Tetragonal Fe4CoNi3 from first principles

The starting structure is that of Fe (Im-3m), with 3/8 of the Fe replaced by Ni and 1/8 of the Fe replaced by Co in one ordered arrangement.

The geometry is from PBEsol (VASP, 450 eV cutoff) under symmetry constraints. Values from the machine-learned potential PET-OMat-S follow a separate relaxation.

Computing times, on virtual CPUs of a shared server
Method | k-points | One run
PBEsol (VASP) | 16×16×3 | 4.2 min on 6 CPUs
PET-OMat-S | n/a | under 1 s on 1 CPU
One run is the wall time to compute the 8-atom cell from scratch, at fixed geometry with those k-points, plus any analysis of its bands, orbitals and charges, which differs between methods.

The density of states is a broadened average over interpolated bands, and can be 20% or more from the value at the Fermi level itself. The spins were started parallel, and another order may lie lower. The k-mesh alone can make changes of about 3% in the density of states, so its trend here is hardly resolved.

Property | Method and value
Formation energy (eV/atom) | PBEsol gives 0.019, PET-OMat-S gives 0.003
Spin moment per atom (μB) | PBEsol gives 1.64
Volume per atom (Å³) | PBEsol gives 10.76, PET-OMat-S gives 11.26
Density of states at E_F (states/eV per atom) | PBEsol gives 1.01

It has no band gap in PBEsol, and the states at the Fermi level are mainly Fe d and Ni d.

At 0 K, PET-OMat-S finds almost no stiffness against one strain.

data_Fe4CoNi3
_symmetry_space_group_name_H-M 'P4mm'
_symmetry_Int_Tables_number 99
_cell_length_a 2.437
_cell_length_b 2.437
_cell_length_c 14.5
_cell_angle_alpha 90
_cell_angle_beta 90
_cell_angle_gamma 90
loop_
_atom_site_label
_atom_site_fract_x
_atom_site_fract_y
_atom_site_fract_z
Fe1 0.5 0.5 0.8815
Fe2 0 0 0.7491
Fe3 0.5 0.5 0.617
Fe4 0 0 0.2517
Co1 0.5 0.5 0.126
Ni1 0 0 0.0065
Ni2 0 0 0.495
Ni3 0.5 0.5 0.3732